Relaxed structures: Pb2ZrTiO6

Films of Pb2ZrTiO6 with (010) faces were cut to different thicknesses. Each has the bulk's composition, and bare surfaces. Indices refer to the conventional cell of the ordered crystal (Amm2). On the tetragonal axes of the simpler crystal in which Ti and Zr aren't told apart, (010) is of the type {100}. The in-plane lattice was held at the bulk's, and all atoms relaxed.

Pb2ZrTiO6 (Amm2), relaxed in PBE (GPAW):
{"group": "Amm2", "cell": {"a": 4.014, "b": 8.008, "c": 8.928}, "sites": [["O", "2a", 0, 0, 0.482], ["O", "2a", 0, 0, 0.9999], ["O", "2b", 0.5, 0, 0.2452], ["O", "2b", 0.5, 0, 0.7497], ["O", "4e", 0.5, 0.2392, 0.9942], ["Pb", "4d", 0, 0.2311, 0.8217], ["Ti", "2b", 0.5, 0, 0.0489], ["Zr", "2b", 0.5, 0, 0.5326]]}

The (010) surface of Pb2ZrTiO6 (Amm2), 4.0 Å film, relaxed in PBE (GPAW):
10
Lattice="8.9296 0 0 0 4.0138 0 0 0 16.8342" pbc="T T F"
Pb 5.822 0 6.603
O 4.586 2.007 6.637
O 0.11 0 8.417
O 4.483 0 8.417
Zr 0.029 2.007 8.417
O 2.129 2.007 8.417
Ti 3.895 2.007 8.417
O 7.024 2.007 8.417
Pb 5.822 0 10.231
O 4.586 2.007 10.197

The (010) surface of Pb2ZrTiO6 (Amm2), 8.0 Å film, relaxed in PBE (GPAW):
20
Lattice="8.9296 0 0 0 4.0138 0 0 0 20.8486" pbc="T T F"
Pb 5.729 0 6.482
O 4.478 2.007 6.566
O 8.903 0 8.143
O 4.497 0 8.401
Ti 3.927 2.007 8.36
O 6.857 2.007 8.426
O 2.174 2.007 8.453
Zr 8.918 2.007 8.585
Pb 6.35 0 9.904
O 4.511 2.007 10.286
O 0.046 2.007 10.562
Pb 1.886 0 10.945
Zr 4.453 2.007 12.263
O 0.032 0 12.448
O 2.392 2.007 12.422
O 6.639 2.007 12.396
Ti 8.391 2.007 12.489
O 4.438 0 12.706
O 0.013 2.007 14.283
Pb 1.264 0 14.367

The (010) surface of Pb2ZrTiO6 (Amm2), 12.0 Å film, relaxed in PBE (GPAW):
30
Lattice="8.9296 0 0 0 4.0138 0 0 0 24.8629" pbc="T T F"
Pb 5.754 0 6.631
O 4.367 2.007 6.675
O 6.884 2.007 8.094
O 0.163 0 8.194
Ti 3.927 2.007 8.444
O 4.46 0 8.538
Zr 8.806 2.007 8.491
O 2.168 2.007 8.688
Pb 6.108 0 10.257
O 4.667 2.007 10.361
O 8.892 2.007 10.496
Pb 1.67 0 10.562
O 0.02 0 12.431
O 4.695 0 12.431
O 2.296 2.007 12.431
Zr 4.262 2.007 12.431
O 6.753 2.007 12.431
Ti 8.488 2.007 12.431
Pb 1.67 0 14.301
O 8.892 2.007 14.367
O 4.667 2.007 14.502
Pb 6.108 0 14.606
O 2.168 2.007 16.174
O 4.46 0 16.325
Ti 3.927 2.007 16.419
Zr 8.806 2.007 16.372
O 0.163 0 16.668
O 6.884 2.007 16.769
Pb 5.754 0 18.232
O 4.367 2.007 18.188

The (010) surface of Pb2ZrTiO6 (Amm2), 16.1 Å film, relaxed in PBE (GPAW):
40
Lattice="8.9296 0 0 0 4.0138 0 0 0 28.8772" pbc="T T F"
Pb 5.747 0 6.636
O 4.359 2.007 6.676
O 6.854 2.007 8.136
O 0.115 0 8.171
Ti 3.914 2.007 8.443
O 4.452 0 8.543
Zr 8.794 2.007 8.508
O 2.155 2.007 8.684
Pb 6.131 0 10.218
O 4.685 2.007 10.358
O 8.843 2.007 10.511
Pb 1.657 0 10.599
O 2.293 2.007 12.308
O 0.013 0 12.444
Zr 4.244 2.007 12.396
O 4.682 0 12.457
O 6.751 2.007 12.546
Ti 8.494 2.007 12.475
Pb 1.616 0 14.31
O 0.1 2.007 14.359
O 4.565 2.007 14.519
Pb 6.081 0 14.568
O 2.286 2.007 16.331
O 0.217 0 16.42
O 4.478 0 16.433
Ti 4.029 2.007 16.403
Zr 8.709 2.007 16.481
O 6.757 2.007 16.569
Pb 6.122 0 18.278
O 4.378 2.007 18.367
O 0.22 2.007 18.52
Pb 1.666 0 18.659
O 6.62 2.007 20.193
O 8.917 0 20.335
Zr 4.329 2.007 20.369
Ti 8.379 2.007 20.434
O 4.58 0 20.707
O 2.39 2.007 20.741
Pb 1.282 0 22.241
O 8.824 2.007 22.202
